Relaxed structures: HfZrAg

The crystal structure of HfZrAg was changed from P4/nmm to P4/mmm or I4mm. The composition was held, and the atoms and the lattice relaxed within each structure's symmetry.

HfZrAg (P4/nmm), relaxed in PBEsol (VASP):
{"group": "P4/nmm", "origin": 2, "cell": {"a": 3.189, "c": 11.912}, "sites": [["Ag", "2c", 0.25, 0.25, 0.2567], ["Hf", "2c", 0.25, 0.25, 0.5844], ["Zr", "2c", 0.25, 0.25, 0.9112]]}

HfZrAg (P4/nmm), relaxed in N12 (VASP):
{"group": "P4/nmm", "origin": 2, "cell": {"a": 3.202, "c": 11.984}, "sites": [["Ag", "2c", 0.25, 0.25, 0.2564], ["Hf", "2c", 0.25, 0.25, 0.5833], ["Zr", "2c", 0.25, 0.25, 0.9118]]}

HfZrAg (I4mm), relaxed in N12 (VASP):
{"group": "I4mm", "cell": {"a": 3.209, "c": 11.941}, "sites": [["Ag", "2a", 0, 0, 0.3406], ["Hf", "2a", 0, 0, 0.9997], ["Zr", "2a", 0, 0, 0.6708]]}
